Relaxed structures: LaPdGeN

In LaPdGeN, a fraction x of the Pd atoms was replaced by Pt. Every composition used one cell of 16 atoms with 4 of these sites, and the atoms and the lattice relaxed.

LaPdGeN (P4/nmm), relaxed in PBEsol (VASP):
{"group": "P4/nmm", "origin": 2, "cell": {"a": 3.929, "c": 8.862}, "sites": [["Ge", "2c", 0.25, 0.25, 0.1682], ["La", "2c", 0.25, 0.25, 0.6462], ["N", "2c", 0.25, 0.25, 0.3809], ["Pd", "2a", 0.25, 0.75, 0]]}

La2PdPtGe2N2 (P-4m2), relaxed in PBEsol (VASP):
{"group": "P-4m2", "cell": {"a": 3.952, "c": 8.796}, "sites": [["Ge", "2g", 0, 0.5, 0.8319], ["La", "2g", 0, 0.5, 0.352], ["N", "2g", 0, 0.5, 0.6184], ["Pd", "1b", 0.5, 0.5, 0], ["Pt", "1a", 0, 0, 0]]}

LaPtGeN (P4/nmm), relaxed in PBEsol (VASP):
{"group": "P4/nmm", "origin": 2, "cell": {"a": 3.956, "c": 8.793}, "sites": [["Ge", "2c", 0.25, 0.25, 0.1697], ["La", "2c", 0.25, 0.25, 0.6487], ["N", "2c", 0.25, 0.25, 0.3825], ["Pt", "2a", 0.25, 0.75, 0]]}
